Relaxed structures: BaSi2TeO8

In BaSi2TeO8, one Si atom in 6 was replaced by Al or Bi. All runs used one cell of 36 atoms, in which the atoms and the lattice relaxed.

BaSi2TeO8 (C2/m), relaxed in HSE06:
{"group": "C2/m", "cell": {"a": 8.141, "b": 5.249, "c": 8.028, "beta": 93.24}, "sites": [["Ba", "2a", 0, 0, 0], ["O", "4i", 0.1909, 0.5, 0.1145], ["O", "4i", 0.2282, 0, 0.5437], ["O", "8j", 0.0199, 0.2468, 0.3282], ["Si", "4i", 0.1366, 0.5, 0.2983], ["Te", "2c", 0, 0, 0.5]]}

BaSi2TeO8 (C2/m), relaxed in PBEsol:
{"group": "C2/m", "cell": {"a": 8.059, "b": 5.279, "c": 7.943, "beta": 93.7}, "sites": [["Ba", "2a", 0, 0, 0], ["O", "4i", 0.1901, 0.5, 0.1096], ["O", "4i", 0.2345, 0, 0.5376], ["O", "8j", 0.0138, 0.2465, 0.3221], ["Si", "4i", 0.1334, 0.5, 0.2957], ["Te", "2c", 0, 0, 0.5]]}

BaSi2TeO8 (C2/m), relaxed in r2SCAN:
{"group": "C2/m", "cell": {"a": 8.084, "b": 5.261, "c": 7.992, "beta": 93.92}, "sites": [["Ba", "2a", 0, 0, 0], ["O", "4i", 0.1882, 0.5, 0.1133], ["O", "4i", 0.2318, 0, 0.5405], ["O", "8j", 0.0153, 0.2472, 0.3258], ["Si", "4i", 0.1331, 0.5, 0.2975], ["Te", "2c", 0, 0, 0.5]]}

BaSi2TeO8 (C2/m), relaxed in r2SCAN+D3(BJ):
{"group": "C2/m", "cell": {"a": 8.024, "b": 5.253, "c": 7.941, "beta": 94.31}, "sites": [["Ba", "2a", 0, 0, 0], ["O", "4i", 0.1868, 0.5, 0.1119], ["O", "4i", 0.2338, 0, 0.5386], ["O", "8j", 0.0124, 0.2473, 0.3246], ["Si", "4i", 0.131, 0.5, 0.2967], ["Te", "2c", 0, 0, 0.5]]}

Al substituting for Si in BaSi2TeO8 (C2/m), 1 in 6, spin-polarized, relaxed in HSE06:
36
Lattice="-0.4139 0 7.9415 8.2478 0 0.0534 -4.1239 7.9619 -0.0267" pbc="T T T"
Ba 4.283 2.842 0.094
Ba 0.159 5.118 0.067
O 1.627 2.872 0.92
O -2.496 5.087 0.893
O 1.334 7.961 0.86
Si 1.057 2.694 2.374
Si 5.181 5.265 2.4
Si 0.935 7.961 2.379
O 0.097 1.333 2.46
O 4.221 6.627 2.486
O 4.148 1.347 2.706
O 0.04 3.983 2.667
O 4.164 3.977 2.694
O 0.024 6.613 2.679
O 2.126 7.961 3.493
O -2.057 5.291 3.628
O 2.067 2.669 3.655
Te -4.278 7.961 3.796
Te -0.221 5.288 4.038
Te 3.902 2.672 4.065
O -2.483 7.961 4.143
O 5.755 2.66 4.383
O 1.631 5.299 4.356
O -0.437 1.289 5.208
O 3.687 6.671 5.235
O -0.455 3.936 5.371
O 3.668 4.024 5.398
O -0.48 6.504 5.448
O 3.644 1.456 5.474
Si -1.401 2.588 5.531
Al -1.437 7.961 5.499
Si 2.723 5.372 5.558
O 6.368 2.479 7.079
O 2.244 5.48 7.052
O -2.156 7.961 7.136
Ba 3.327 7.961 7.856

Al substituting for Si in BaSi2TeO8 (C2/m), 1 in 6, spin-polarized, relaxed in PBEsol:
36
Lattice="-0.4263 0 7.8671 8.1476 0 0.0348 -4.0738 7.9956 -0.0174" pbc="T T T"
Ba 4.223 2.737 0.087
Ba 0.149 5.256 0.069
O 1.323 7.995 0.816
O 1.61 2.891 0.873
O -2.464 5.102 0.856
Si 1.009 2.709 2.331
Si 5.083 5.284 2.349
Si 0.906 7.995 2.341
O 0.052 1.337 2.374
O 4.126 6.657 2.392
O 4.054 1.359 2.622
O -0.018 4.003 2.598
O 4.055 3.99 2.616
O -0.019 6.635 2.605
O 2.046 7.995 3.521
O -2.102 5.314 3.644
O 1.972 2.68 3.662
Te -4.218 7.995 3.762
Te 3.841 2.677 4.025
Te -0.233 5.317 4.008
O -2.393 7.995 4.046
O 5.727 2.67 4.279
O 1.653 5.324 4.261
O -0.379 1.302 5.193
O 3.695 6.691 5.21
O -0.432 3.966 5.38
O 3.641 4.027 5.398
O -0.448 6.549 5.435
O 3.626 1.445 5.452
Si -1.373 2.597 5.502
Si 2.701 5.396 5.519
Al -1.459 7.995 5.514
O 6.269 2.463 7.029
O 2.195 5.531 7.012
O -2.17 7.995 7.118
Ba 3.344 7.995 7.75

Al substituting for Si in BaSi2TeO8 (C2/m), 1 in 6, spin-polarized, relaxed in r2SCAN:
36
Lattice="-0.4583 0 7.9073 8.1693 0 0.003 -4.0846 7.9795 -0.0015" pbc="T T T"
Ba 4.221 2.819 0.059
Ba 0.136 5.158 0.057
O 1.323 7.978 0.844
O 1.575 2.836 0.891
O -2.51 5.141 0.889
Si 0.997 2.69 2.349
O 0.026 1.337 2.446
Si 5.082 5.288 2.35
O 4.111 6.641 2.448
Si 0.893 7.978 2.356
O 4.06 1.35 2.639
O -0.01 3.991 2.625
O 4.075 3.987 2.626
O -0.025 6.628 2.637
O 2.038 7.978 3.523
O 1.991 2.674 3.646
O -2.093 5.303 3.644
Te -4.268 7.978 3.824
Te 3.845 2.677 4.013
Te -0.239 5.3 4.012
O -2.454 7.978 4.111
O 5.713 2.663 4.293
O 1.629 5.314 4.291
O -0.427 1.294 5.228
O 3.657 6.683 5.23
O 3.617 1.454 5.436
O -0.44 3.945 5.358
O 3.645 4.032 5.359
O -0.468 6.523 5.434
Si -1.394 2.603 5.524
Si 2.691 5.375 5.526
Al -1.43 7.978 5.492
O 6.277 2.518 7.018
O 2.192 5.459 7.017
O -2.148 7.978 7.121
Ba 3.297 7.978 7.814

Al substituting for Si in BaSi2TeO8 (C2/m), 1 in 6, spin-polarized, relaxed in r2SCAN+D3(BJ):
36
Lattice="-0.4853 0 7.8572 8.0977 0 -0.0291 -4.0488 7.9691 0.0146" pbc="T T T"
Ba 4.176 2.809 0.039
Ba 0.127 5.158 0.053
O 1.307 7.968 0.824
O 1.539 2.808 0.866
O -2.51 5.159 0.881
Si 0.958 2.68 2.323
Si 5.006 5.287 2.308
Si 0.861 7.968 2.331
O -0.018 1.335 2.432
O 4.03 6.631 2.417
O 3.991 1.349 2.589
O -0.04 3.987 2.59
O 4.008 3.98 2.576
O -0.058 6.618 2.604
O 1.981 7.968 3.522
O 1.942 2.671 3.627
O -2.107 5.296 3.642
Te -4.251 7.968 3.827
Te 3.799 2.673 3.967
Te -0.25 5.294 3.981
O -2.434 7.968 4.079
O 5.668 2.657 4.222
O 1.619 5.31 4.236
O -0.421 1.292 5.219
O 3.627 6.675 5.204
O -0.427 3.94 5.327
O 3.622 4.027 5.313
O 3.589 1.452 5.391
O -0.46 6.515 5.406
Si -1.385 2.604 5.501
Si 2.664 5.363 5.486
Al -1.419 7.968 5.467
O 6.203 2.534 6.958
O 2.154 5.433 6.973
O -2.136 7.968 7.094
Ba 3.255 7.968 7.756

Bi substituting for Si in BaSi2TeO8 (C2/m), 1 in 6, spin-polarized, relaxed in HSE06:
36
Lattice="-0.3477 0 8.1356 8.2165 0 0.1191 -4.1082 7.9638 -0.0596" pbc="T T T"
Ba 0.189 5.258 0.143
Ba 4.298 2.706 0.203
O 5.463 0 1.036
O 1.701 3.029 1.024
O -2.408 4.935 0.964
O 0.106 1.376 2.41
Si 1.095 2.741 2.443
Si 5.031 0 2.549
Si 5.203 5.223 2.503
O 4.215 6.588 2.469
O 0.046 3.987 2.782
O 4.155 3.977 2.841
O 0.048 6.604 2.792
O 4.156 1.36 2.852
O 6.247 0 3.639
Te -0.122 0 3.741
O -2.044 5.302 3.707
O 2.064 2.661 3.767
O 1.713 0 3.949
Te 3.904 2.69 4.213
Te -0.204 5.274 4.153
O 5.764 2.648 4.532
O 1.655 5.316 4.472
O -0.31 1.29 5.172
O 3.798 6.674 5.231
O -0.445 3.921 5.492
O 3.672 1.492 5.649
Si -1.339 2.532 5.593
O 3.664 4.043 5.552
O -0.436 6.472 5.59
Si 2.77 5.432 5.653
Bi 2.257 0 5.998
O 2.301 5.66 7.138
O 6.409 2.304 7.198
O 2.227 0 8.065
Ba 7.453 0 8.168

Bi substituting for Si in BaSi2TeO8 (C2/m), 1 in 6, spin-polarized, relaxed in PBEsol:
36
Lattice="-0.3979 0 8.0099 8.1362 0 0.0634 -4.0681 8.0247 -0.0317" pbc="T T T"
Ba 0.189 5.261 0.134
Ba 4.257 2.763 0.166
O 5.385 0 0.927
O -2.401 4.983 0.931
O 1.667 3.042 0.962
O 0.027 1.393 2.33
Si 4.927 0 2.441
Si 1.042 2.751 2.384
Si 5.11 5.274 2.415
O 4.095 6.631 2.362
O 4.049 1.378 2.719
O -0.02 4.011 2.694
O 4.048 4.014 2.726
O -0.019 6.646 2.687
O 6.096 0 3.605
Te -0.162 0 3.683
O -2.096 5.353 3.718
O 1.703 0 3.809
O 1.972 2.672 3.75
Te 3.853 2.711 4.123
Te -0.215 5.314 4.091
O 1.682 5.352 4.329
O 5.75 2.673 4.361
O -0.293 1.291 5.163
O 3.775 6.734 5.194
Si -1.325 2.563 5.542
O -0.411 3.953 5.468
O 3.657 4.072 5.499
O 3.687 1.506 5.592
Si 2.744 5.462 5.574
O -0.381 6.518 5.561
Bi 2.234 0 5.901
O 6.308 2.356 7.092
O 2.24 5.668 7.061
O 2.034 0 7.925
Ba 7.324 0 7.949

Bi substituting for Si in BaSi2TeO8 (C2/m), 1 in 6, spin-polarized, relaxed in r2SCAN:
36
Lattice="-0.4006 0 8.0727 8.16 0 0.0624 -4.08 7.9874 -0.0312" pbc="T T T"
Ba 0.17 5.251 0.12
Ba 4.25 2.737 0.151
O -2.439 5 0.95
O 5.448 0 0.983
O 1.641 2.987 0.981
O 0.026 1.383 2.393
Si 1.034 2.733 2.408
Si 5.114 5.254 2.439
O 4.106 6.604 2.425
Si 4.961 0 2.479
O -0.002 3.998 2.726
O -0.004 6.625 2.729
O 4.076 1.362 2.76
O 4.077 3.989 2.757
O 6.127 0 3.632
Te -0.172 0 3.734
O 1.996 2.664 3.741
O -2.084 5.324 3.71
O 1.681 0 3.884
Te 3.857 2.692 4.139
Te -0.223 5.295 4.107
O 5.733 2.659 4.419
O 1.653 5.329 4.388
O -0.323 1.293 5.186
O 3.757 6.694 5.217
O -0.433 3.938 5.462
O 3.647 4.05 5.493
O 3.667 1.488 5.589
Si -1.343 2.558 5.572
Si 2.737 5.429 5.603
O -0.413 6.499 5.558
Bi 2.234 0 5.954
O 6.333 2.367 7.121
O 2.253 5.62 7.09
O 2.23 0 8.016
Ba 7.38 0 8.042

Bi substituting for Si in BaSi2TeO8 (C2/m), 1 in 6, spin-polarized, relaxed in r2SCAN+D3(BJ):
36
Lattice="-0.4264 0 8.0085 8.0991 0 0.0328 -4.0495 7.9763 -0.0164" pbc="T T T"
Ba 4.213 2.749 0.127
Ba 0.163 5.227 0.11
O 5.415 0 0.944
O 1.606 2.962 0.949
O -2.444 5.015 0.932
Si 4.904 0 2.43
O -0.017 1.381 2.374
Si 0.998 2.722 2.377
Si 5.048 5.254 2.393
O 4.032 6.595 2.39
O 4.018 1.362 2.701
O -0.03 3.993 2.688
O 4.019 3.983 2.704
O -0.031 6.614 2.685
O 6.044 0 3.61
Te -0.193 0 3.714
O 1.953 2.658 3.714
O -2.096 5.318 3.698
O 1.66 0 3.84
Te 3.817 2.685 4.085
Te -0.232 5.291 4.069
O 5.695 2.656 4.345
O 1.645 5.32 4.329
O -0.324 1.29 5.171
O 3.726 6.687 5.187
O -0.422 3.936 5.425
O 3.627 4.04 5.441
O 3.647 1.48 5.535
Si -1.336 2.564 5.541
O -0.403 6.496 5.518
Si 2.713 5.413 5.558
Bi 2.211 0 5.912
O 2.222 5.585 7.043
O 6.272 2.391 7.059
Ba 7.308 0 7.943
O 2.201 0 7.968
